Relaxed structures: YNi4Ga6

One point defect at a time was put into YNi4Ga6: Ni vacancy (9-fold site); Ga vacancy (12-fold site). The perfect cell has 33 atoms. Its lattice was held, and the atoms relaxed.

YNi4Ga6 (P-6m2), relaxed in r2SCAN:
{"group": "P-6m2", "cell": {"a": 6.867, "c": 3.897}, "sites": [["Ga", "3j", 0.5342, 0.0685, 0], ["Ga", "3k", 0.1973, 0.3947, 0.5], ["Ni", "1c", "1/3", "2/3", 0], ["Ni", "3k", 0.4191, 0.2096, 0.5], ["Y", "1a", 0, 0, 0]]}

YNi4Ga6 (P-6m2), relaxed in PBEsol:
{"group": "P-6m2", "cell": {"a": 6.855, "c": 3.868}, "sites": [["Ga", "3j", 0.534, 0.0681, 0], ["Ga", "3k", 0.1964, 0.3928, 0.5], ["Ni", "1c", "1/3", "2/3", 0], ["Ni", "3k", 0.4184, 0.2092, 0.5], ["Y", "1a", 0, 0, 0]]}

YNi4Ga6 (P-6m2), relaxed in r2SCAN+rVV10:
{"group": "P-6m2", "cell": {"a": 6.842, "c": 3.884}, "sites": [["Ga", "3j", 0.5342, 0.0685, 0], ["Ga", "3k", 0.1973, 0.3947, 0.5], ["Ni", "1c", "1/3", "2/3", 0], ["Ni", "3k", 0.4192, 0.2096, 0.5], ["Y", "1a", 0, 0, 0]]}

A neutral Ni vacancy (9-fold site) in YNi4Ga6 (P-6m2), 33-atom cell, relaxed in r2SCAN:
{"group": "R32", "cell": {"a": 11.894, "c": 11.69}, "sites": [["Ga", "9d", 0, 0.8628, 0], ["Ga", "9e", 0, 0.192, 0.5], ["Ga", "18f", 0.0001, 0.2027, 0.8363], ["Ga", "18f", 0.0014, 0.8659, 0.3321], ["Ni", "6c", 0, 0, 0.1672], ["Ni", "9d", 0, 0.4571, 0], ["Ni", "18f", 0.0039, 0.4592, 0.3325], ["Y", "9e", 0, 0.6688, 0.5]]}

A neutral Ni vacancy (9-fold site) in YNi4Ga6 (P-6m2), 33-atom cell, relaxed in PBEsol:
{"group": "R32", "cell": {"a": 11.873, "c": 11.605}, "sites": [["Ga", "9d", 0, 0.1903, 0], ["Ga", "9e", 0, 0.862, 0.5], ["Ga", "18f", 0.0003, 0.2028, 0.6639], ["Ga", "18f", 0.0013, 0.865, 0.8319], ["Ni", "6c", 0, 0, 0.3327], ["Ni", "9e", 0, 0.4573, 0.5], ["Ni", "18f", 0.0038, 0.4594, 0.8326], ["Y", "9d", 0, 0.669, 0]]}

A neutral Ni vacancy (9-fold site) in YNi4Ga6 (P-6m2), 33-atom cell, relaxed in r2SCAN+rVV10:
{"group": "R32", "cell": {"a": 11.851, "c": 11.651}, "sites": [["Ga", "9d", 0, 0.1914, 0], ["Ga", "9e", 0, 0.8629, 0.5], ["Ga", "18f", 0, 0.2027, 0.3363], ["Ga", "18f", 0.0014, 0.866, 0.8323], ["Ni", "6c", 0, 0, 0.3329], ["Ni", "9e", 0, 0.4571, 0.5], ["Ni", "18f", 0.0039, 0.4592, 0.8325], ["Y", "9d", 0, 0.6686, 0]]}

A neutral Ga vacancy (12-fold site) in YNi4Ga6 (P-6m2), 33-atom cell, relaxed in r2SCAN:
32
Lattice="3.4335 5.947 -3.8965 3.4335 -5.947 -3.8965 -6.867 0 -3.8965" pbc="T T T"
Ga -1.345 -3.178 -7.788
Y -0.01 0.006 -7.793
Ga 3.468 0.42 -7.789
Ga -2.067 2.806 -7.81
Ga 2.08 2.754 -7.798
Ni 0.032 3.937 -7.719
Ga 3.435 -3.626 -5.87
Ga 2.043 -1.199 -5.854
Ga 4.848 -1.141 -5.874
Ni -2.199 1.233 -5.856
Ni 2.137 1.213 -5.852
Ni -1.283 -4.696 -5.842
Ni 1.252 -4.687 -5.845
Ga -3.478 -3.48 -5.849
Ni -0.008 -2.488 -5.848
Ga -2.159 -1.195 -5.841
Ni -4.701 1.277 -5.843
Ni 4.7 1.288 -5.834
Ga -0.022 2.319 -5.816
Ni 3.41 3.433 -5.846
Ni -3.415 3.49 -5.837
Ga -1.374 4.777 -5.836
Ga 1.425 4.785 -5.819
Ni 3.473 -1.996 -3.97
Ga 1.383 -3.132 -3.871
Y 0.034 -0.072 -3.887
Y -6.788 0.007 -3.906
Ga -3.464 0.369 -3.922
Ga 3.403 0.387 -3.88
Ga -2.063 2.734 -3.9
Ga 2.083 2.762 -3.897
Ni 0.007 3.96 -3.897

A neutral Ga vacancy (12-fold site) in YNi4Ga6 (P-6m2), 33-atom cell, relaxed in PBEsol:
32
Lattice="3.4274 5.9365 -3.8682 3.4274 -5.9365 -3.8682 -6.8548 0 -3.8682" pbc="T T T"
Ga -2.059 2.805 -7.753
Ga -1.346 -3.175 -7.734
Y -0.012 0.007 -7.736
Ga 3.457 0.417 -7.733
Ga 2.077 2.754 -7.739
Ni 0.031 3.931 -7.663
Ni -1.289 -4.691 -5.799
Ni 1.251 -4.68 -5.802
Ga 3.429 -3.63 -5.827
Ga -3.469 -3.487 -5.806
Ni -0.01 -2.475 -5.806
Ga -2.142 -1.189 -5.798
Ga 2.031 -1.188 -5.816
Ga 4.848 -1.135 -5.832
Ni -2.19 1.23 -5.813
Ni 2.133 1.214 -5.809
Ni -4.701 1.257 -5.802
Ni 4.695 1.282 -5.792
Ga -0.02 2.305 -5.773
Ni 3.416 3.442 -5.802
Ni -3.413 3.482 -5.796
Ga -1.383 4.772 -5.789
Ga 1.43 4.782 -5.777
Ni 3.466 -1.993 -3.942
Y 0.033 -0.069 -3.858
Y -6.779 0.006 -3.879
Ga -3.462 0.364 -3.892
Ga 3.396 0.38 -3.852
Ga -2.059 2.734 -3.871
Ga 2.079 2.757 -3.868
Ni 0.009 3.952 -3.868
Ga 1.381 -3.12 -3.844

A neutral Ga vacancy (12-fold site) in YNi4Ga6 (P-6m2), 33-atom cell, relaxed in r2SCAN+rVV10:
32
Lattice="3.4211 5.9256 -3.8836 3.4211 -5.9256 -3.8836 -6.8423 0 -3.8836" pbc="T T T"
Ga -1.344 -3.169 -7.763
Y -0.012 0.007 -7.767
Ga 3.454 0.417 -7.764
Ga 2.072 2.748 -7.771
Ga -2.059 2.794 -7.782
Ni 0.027 3.925 -7.697
Ga 4.83 -1.138 -5.854
Ni -1.28 -4.679 -5.821
Ni 1.248 -4.671 -5.825
Ga 3.424 -3.613 -5.849
Ga -3.467 -3.469 -5.83
Ni -0.009 -2.478 -5.83
Ga -2.15 -1.189 -5.82
Ga 2.035 -1.192 -5.836
Ni -2.189 1.229 -5.835
Ni 2.132 1.213 -5.834
Ni -4.685 1.261 -5.824
Ni 4.684 1.281 -5.816
Ga -0.02 2.312 -5.797
Ni 3.407 3.427 -5.826
Ni -3.405 3.473 -5.817
Ga -1.371 4.759 -5.815
Ga 1.419 4.767 -5.802
Ni 3.457 -1.986 -3.953
Ga 1.377 -3.123 -3.861
Y 0.036 -0.07 -3.872
Y -6.764 0.004 -3.895
Ga -3.449 0.369 -3.906
Ga 3.393 0.386 -3.869
Ga -2.056 2.725 -3.887
Ga 2.077 2.752 -3.884
Ni 0.009 3.945 -3.884
